Computed properties of Ti2Sn2S5Se3 (Pm)

This crystal was modelled from Zr2Sn2S5Se3 (Pm; itself made from SnS2 by substitution) by replacing Zr by Ti.

Method
VASP relaxed the cell in r2SCAN+D3(BJ), with PBE PAW potentials (S, Ti_sv, Se, Sn_d), a 450 eV cutoff, Gaussian smearing of 0.1 eV. A copy was also relaxed with rev-vdW-DF2 (VASP).

Computing times, on virtual CPUs of a shared Intel Xeon server
Method | k-points | One run
r2SCAN+D3(BJ) (VASP) | 5×9×3 | not given
r2SCAN+D3(BJ) (GPAW) | 5×9×3 | 5.1 min on 8 CPUs
rev-vdW-DF2 (VASP) | 5×9×3 | not given
r2SCAN (VASP) | 5×9×3 | not given
One run is the wall time to compute the 12-atom cell from scratch, at fixed geometry with those k-points, plus any analysis of its bands, orbitals and charges, which differs between methods.

The formation energy's elemental references include the S8 molecule. The density of states is a broadened average over interpolated bands, and can be 20% or more from the value at the Fermi level itself.

Structure
The crystal is monoclinic (Pm). Its primitive cell in extended XYZ format, in Å:
12
Lattice="6.3651 0 -0.0333 0 3.5776 0 -0.0711 0 11.843" pbc="T T T"
S 5.276 1.789 10.4
S 1.957 0 10.348
S 0.965 1.789 7.348
S 2.002 0 4.505
S 0.924 1.789 1.317
Se 4.299 0 7.489
Se 5.395 1.789 4.39
Se 4.287 0 1.497
Ti -0.069 0 11.758
Ti 0.062 0 6.019
Sn 3.052 1.789 11.786
Sn 3.179 1.789 5.877

Properties
Formation energy (eV/atom): r2SCAN+D3(BJ) gives −0.928, rev-vdW-DF2 gives −0.830
Volume per atom (Å³): r2SCAN+D3(BJ) gives 22.47, rev-vdW-DF2 gives 22.32
Density of states within 0.4 eV of E_F (states/eV per atom): r2SCAN+D3(BJ) gives 0.20, rev-vdW-DF2 gives 0.30

It has no band gap in r2SCAN+D3(BJ), and the states at the Fermi level are mainly Se p and S p.